Relaxed structures: Al4P3As

Films of Al4P3As with (010) faces were cut to different thicknesses. Each has the bulk's composition, and bare surfaces. Indices refer to the conventional cell of the ordered crystal (Cm). On the cubic axes of the simpler crystal in which P and As aren't told apart, (010) is of the type {110}. The in-plane lattice was held at the bulk's, and all atoms relaxed.

The (010) surface of Al4P3As (Cm), 3.9 Å film, relaxed in PBEsol (VASP):
16
Lattice="6.7607 0.0003 0 -2.26 12.7496 0 0 0 14.9555" pbc="T T F"
As -1.321 8.628 6.146
P 0.943 5.414 6.344
P 3.177 11.847 6.347
P 3.186 2.259 6.375
Al -0.934 6.48 7.218
Al 3.541 9.714 7.208
Al 3.577 0.147 7.28
Al 1.328 3.322 7.295
Al 0.196 0.106 7.737
Al 4.671 3.339 7.747
Al 2.447 6.522 7.675
Al 0.198 9.697 7.661
P 4.307 5.472 8.609
P 2.056 8.634 8.581
P -0.187 11.789 8.612
As -0.191 2.254 8.809

The (010) surface of Al4P3As (Cm), 5.9 Å film, relaxed in PBEsol (VASP):
24
Lattice="6.7607 0.0003 0 -2.26 12.7496 0 0 0 16.9109" pbc="T T F"
As -1.109 8.785 6.217
P 3.395 2.389 6.325
P 1.158 5.592 6.339
P 3.333 11.944 6.337
Al 3.54 0.136 6.902
Al 1.345 3.336 6.861
Al -0.931 6.46 6.888
Al 3.501 9.691 6.881
As -0.166 2.265 8.455
Al 4.262 3.069 8.455
P 4.351 5.469 8.455
Al 2.077 6.249 8.455
P 2.081 8.65 8.455
Al -0.183 9.439 8.455
P -0.175 11.84 8.455
Al 4.284 12.542 8.455
Al 3.54 0.136 10.009
Al 1.345 3.336 10.05
Al -0.931 6.46 10.023
Al 3.501 9.691 10.03
P 3.395 2.389 10.586
P 1.158 5.592 10.572
P 3.333 11.944 10.574
As -1.109 8.785 10.693

The (010) surface of Al4P3As (Cm), 7.8 Å film, relaxed in PBEsol (VASP):
32
Lattice="6.7607 0.0003 0 -2.26 12.7496 0 0 0 18.8662" pbc="T T F"
As -1.114 8.774 6.167
P 3.392 2.394 6.307
P 1.145 5.593 6.342
P 3.346 11.942 6.342
Al 3.607 0.185 7.021
Al 1.391 3.369 6.976
Al -0.893 6.506 7.009
Al 3.574 9.723 7.003
Al 4.333 3.123 8.338
Al -0.087 9.502 8.284
Al 4.381 12.602 8.35
Al 2.134 6.299 8.36
As -0.117 2.306 8.528
P 4.381 5.497 8.509
P 2.134 8.684 8.52
P -0.11 11.876 8.506
P 3.264 2.309 10.346
As -1.247 8.681 10.338
P 1.02 5.501 10.36
P 3.251 11.872 10.357
Al 5.511 6.228 10.516
Al 3.203 9.498 10.528
Al 1.004 12.674 10.506
Al 1.043 3.127 10.582
Al 2.477 6.56 11.845
Al 0.237 0.131 11.857
Al 4.704 3.348 11.863
Al 0.261 9.743 11.891
P 4.476 5.568 12.525
P 0.015 11.968 12.525
P 2.262 8.769 12.559
As 0.016 2.4 12.7

The (010) surface of Al4P3As (Cm), 9.8 Å film, relaxed in PBEsol (VASP):
40
Lattice="6.7607 0.0003 0 -2.26 12.7496 0 0 0 20.8216" pbc="T T F"
As -1.083 8.798 6.192
P 3.435 2.417 6.331
P 1.183 5.623 6.358
P 3.373 11.965 6.363
Al 1.42 3.388 6.931
Al 3.624 0.199 7.004
Al -0.867 6.519 6.988
Al 3.589 9.739 6.976
Al -0.084 9.508 8.338
As -0.105 2.308 8.439
Al 4.352 3.129 8.39
Al 2.152 6.31 8.402
Al 4.384 12.608 8.398
P 4.395 5.503 8.472
P 2.138 8.689 8.467
P -0.108 11.882 8.47
P 3.324 2.341 10.411
Al 1.093 3.16 10.411
P 1.083 5.545 10.411
Al 5.557 6.256 10.411
As -1.197 8.725 10.411
Al 3.226 9.517 10.411
P 3.284 11.899 10.411
Al 1.024 12.693 10.411
P 4.395 5.503 12.349
As -0.105 2.308 12.382
Al 4.352 3.129 12.431
Al 2.152 6.31 12.42
P 2.138 8.689 12.354
P -0.108 11.882 12.352
Al 4.384 12.608 12.423
Al -0.084 9.508 12.484
Al 3.624 0.199 13.817
Al -0.867 6.519 13.834
Al 3.589 9.739 13.846
Al 1.42 3.388 13.89
P 3.435 2.417 14.49
P 1.183 5.623 14.463
P 3.373 11.965 14.459
As -1.083 8.798 14.629
